Relaxed structures: NiSi3P4

Biaxial strain was applied to NiSi3P4 in the (001) plane. Positive strain is tensile. The atoms and the rest of the lattice relaxed, so that the only stress is the imposed one.

NiSi3P4 (I-42m), relaxed in PBE (GPAW):
{"group": "I-42m", "cell": {"a": 5.215, "c": 10.452}, "sites": [["Ni", "2a", 0, 0, 0], ["P", "8i", 0.2414, 0.2414, 0.8815], ["Si", "2b", 0, 0, 0.5], ["Si", "4d", 0, 0.5, 0.25]]}

NiSi3P4 (I-42m), +1% biaxial strain in the (001) plane, relaxed in PBEsol (VASP):
{"group": "I-42m", "cell": {"a": 5.214, "c": 10.254}, "sites": [["Ni", "2a", 0, 0, 0], ["P", "8i", 0.2409, 0.2409, 0.882], ["Si", "2b", 0, 0, 0.5], ["Si", "4d", 0, 0.5, 0.25]]}

NiSi3P4 (I-42m), +2% biaxial strain in the (001) plane, relaxed in PBEsol (VASP):
{"group": "I-42m", "cell": {"a": 5.266, "c": 10.153}, "sites": [["Ni", "2a", 0, 0, 0], ["P", "8i", 0.241, 0.241, 0.8822], ["Si", "2b", 0, 0, 0.5], ["Si", "4d", 0, 0.5, 0.25]]}

NiSi3P4 (I-42m), +2% biaxial strain in the (001) plane, relaxed in PBE (GPAW):
{"group": "I-42m", "cell": {"a": 5.319, "c": 10.261}, "sites": [["Ni", "2a", 0, 0, 0], ["P", "8i", 0.2416, 0.2416, 0.882], ["Si", "2b", 0, 0, 0.5], ["Si", "4d", 0, 0.5, 0.25]]}

NiSi3P4 (I-42m), +2% biaxial strain in the (001) plane, other dimensions held, relaxed in PBEsol (VASP):
{"group": "I-42m", "cell": {"a": 5.266, "c": 10.355}, "sites": [["Ni", "2a", 0, 0, 0], ["P", "8i", 0.2406, 0.2406, 0.8822], ["Si", "2b", 0, 0, 0.5], ["Si", "4d", 0, 0.5, 0.25]]}
